Computed properties of SnGe6S3Te4 (Cm)

The starting structure is that of GeTe (R3m), with 3/7 of the Te replaced by S and 1/7 of the Ge replaced by Sn in one ordered arrangement.

Method
We optimised the atoms and lattice with plane-wave PBEsol in our DFT code, keeping the symmetry. We then ran the hybrid HSE06 (our DFT code) on the result. For comparison we relaxed it with the machine-learned potential PET-MAD-S 1.6.

Computing times, on virtual CPUs of a shared AMD EPYC server
Method | k-points | One run
PBEsol (our DFT code) | 8×8×8 | 4.1 min on 4 CPUs
SCAN+rVV10 (VASP) | 8×8×8 | not given
HSE06 (our DFT code) | 5×5×5 | 2.3 min on 8 CPUs
PET-MAD-S 1.6 | n/a | under 1 s on 1 CPU
One run is the wall time to compute the 14-atom cell from scratch, at fixed geometry with those k-points, plus any analysis of its bands, orbitals and charges, which differs between methods.

Spin-orbit coupling is left out of the properties listed below, though the crystal holds Te. The formation energy's elemental references include the S8 molecule.

Structure
The crystal is monoclinic (Cm). Its primitive cell in POSCAR format:
SnGe6S3Te4
1.0
2.4065 0 -3.4604
-4.7816 0 -3.4416
-3.594 13.6095 0.0094
S Ge Sn Te
3 6 1 4
Direct
0.916 0.7314 0.2695
0.7865 0.8901 0
0.6465 0.0008 0.7305
0.998 0.8949 0.6096
0.3884 0.5045 0.3904
0.8802 0.1038 0.3134
0.2448 0.8075 0.1379
0.1069 0.9454 0.8621
0.5668 0.4172 0.6866
0.7344 0.347 0
0.0289 0.3662 0.5422
0.4868 0.9083 0.4578
0.3384 0.2814 0.1669
0.1715 0.4484 0.8331

Properties
Property | Method and value
Band gap (eV) | PBEsol gives 0.14, HSE06 gives 0.44
Formation energy (eV/atom) | PBEsol gives −0.166, PET-MAD-S 1.6 gives −0.117
Volume per atom (Å³) | PBEsol gives 24.14, PET-MAD-S 1.6 gives 27.31
Bulk modulus (GPa) | PET-MAD-S 1.6 gives 19

r2SCAN in our DFT code has no result, as it relaxes the parent to another structure. r2SCAN in the program VASP has no result, as its relaxation didn't settle in 14 steps.

Stability
At 0 K, PET-MAD-S 1.6 finds no imaginary vibration in a supercell of 56 atoms.